Crystal record: Ir10CoAu (C2/m)

Ir10CoAu was derived from Ir5Pt (Cmmm) by replacing Pt by Au, then replacing 50% of the Au by Co in an ordered pattern.

How was it computed?
The geometry is from r2SCAN (VASP, 450 eV cutoff) under symmetry constraints. Values from the machine-learned potential PET-OMat-S follow a separate relaxation.

Computing times, on virtual CPUs of a shared AMD EPYC server
Method | k-points | One run
r2SCAN (VASP) | 6×6×6 | 3 min on 16 CPUs
TPSS (VASP) | 6×6×6 | 4.4 min on 12 CPUs
OFR2 (VASP) | 6×6×6 | 3.1 min on 12 CPUs
PET-OMat-S | n/a | under 1 s on 1 CPU
One run is the wall time to compute the 12-atom cell from scratch, at fixed geometry with those k-points, plus any analysis of its bands, orbitals and charges, which differs between methods.

The properties listed below are for a state with no moment on Co. Optical values are for the mean permittivity over polarisations, from direct transitions, broadened by 0.1 eV or more, and lack excitons, local fields and phonons. They have a k-mesh of their own (8×8×8), which can leave them a few per cent off. Free electrons have Gaussian fillings of 0.2 eV here, and an assumed damping of 0.1 eV. In tests on known metals, the reflectance of orange or red light was typically 5 points off, but up to 30 in coloured ones such as copper and gold. In tests on known crystals, the index and extinction at 193 nm were typically 0.1 off, and at times 0.6. The density of states is a broadened average over interpolated bands, and can be 20% or more from the value at the Fermi level itself.

Where are the atoms?
{"space_group": "C2/m (No. 12)", "abc_angstrom": [7.704, 7.689, 6.088], "angles": [90, 108.41, 90], "sites": [["Ir", "4e", 0.25, 0.25, 0], ["Ir", "8j", 0.0837, 0.2446, 0.3342], ["Ir", "4i", 0.1609, 0, 0.6609], ["Ir", "4i", 0.3319, 0, 0.3423], ["Co", "2a", 0, 0, 0], ["Au", "2b", 0, 0.5, 0]]}

What is known of its stability?
At 0 K, PET-OMat-S finds no imaginary vibration in a supercell of 48 atoms. In r2SCAN it is unstable against its elements.

What does the calculation predict?
Property | Method and value
Formation energy (eV/atom) | r2SCAN gives 0.185, PET-OMat-S gives 0.141
Volume per atom (Å³) | r2SCAN gives 14.26, PET-OMat-S gives 14.51
Reflectance at 589 nm (%) | r2SCAN gives 75.7
Refractive index at 589 nm | r2SCAN gives 2.94
Extinction coefficient at 193 nm | r2SCAN gives 1.92
Bulk modulus (GPa) | PET-OMat-S gives 288
Density of states within 0.4 eV of E_F (states/eV per atom) | r2SCAN gives 1.17

It has no band gap in r2SCAN, and the states at the Fermi level are mainly Ir d. In GPAW, PBEsol gives an extinction coefficient at 193 nm of 1.72 (while in VASP it gives 1.88).